Relaxed structures: Fe2CoPt2Ni3

The amount of Zn in Fe2CoPt2Ni3 was varied, by putting it in place of one Fe atom (site 1 of 2) in cells of 32 and 16 atoms. In each cell the atoms and the lattice relaxed.

Zn substituting for Fe (site 1 of 2) in Fe2CoPt2Ni3 (C2/m), 12.5% Zn, spin-polarized, relaxed in PBE:
{"group": "C2/m", "cell": {"a": 10.368, "b": 10.581, "c": 8.989, "beta": 125.06}, "sites": [["Co", "4f", 0.25, 0.25, 0.5], ["Co", "4i", 0.2457, 0.5, 0.0021], ["Fe", "2b", 0, 0.5, 0], ["Fe", "4e", 0.25, 0.25, 0], ["Fe", "4h", 0, 0.2491, 0.5], ["Fe", "4i", 0.2494, 0, 0.4985], ["Ni", "2c", 0, 0, 0.5], ["Ni", "2d", 0, 0.5, 0.5], ["Ni", "4g", 0, 0.2536, 0], ["Ni", "8j", 0.2468, 0.3726, 0.7462], ["Ni", "8j", 0.2498, 0.3754, 0.2511], ["Pt", "8j", 0.0006, 0.3752, 0.2509], ["Pt", "8j", 0.0008, 0.1255, 0.7493], ["Zn", "2a", 0, 0, 0]]}

Zn substituting for Fe (site 1 of 2) in Fe2CoPt2Ni3 (C2/m), 25% Zn, spin-polarized, relaxed in PBE:
16
Lattice="4.5097 -2.6519 -0.0039 4.5097 2.6519 -0.0039 -1.5104 -2.6519 8.465" pbc="T T T"
Ni 2.255 -1.326 -0.002
Zn 0 0 0
Ni 4.51 0 -0.004
Ni 2.255 1.326 -0.002
Pt 5.256 -1.321 2.124
Fe 2.997 0 2.104
Pt 5.256 1.321 2.124
Co 2.99 -2.652 2.165
Fe 1.5 -2.652 4.231
Ni -0.755 -1.326 4.233
Ni 3.754 -1.326 4.229
Ni 1.5 0 4.231
Pt 2.253 -3.973 6.333
Pt 2.253 -1.331 6.333
Co 4.519 0 6.293
Fe 4.512 -2.652 6.353
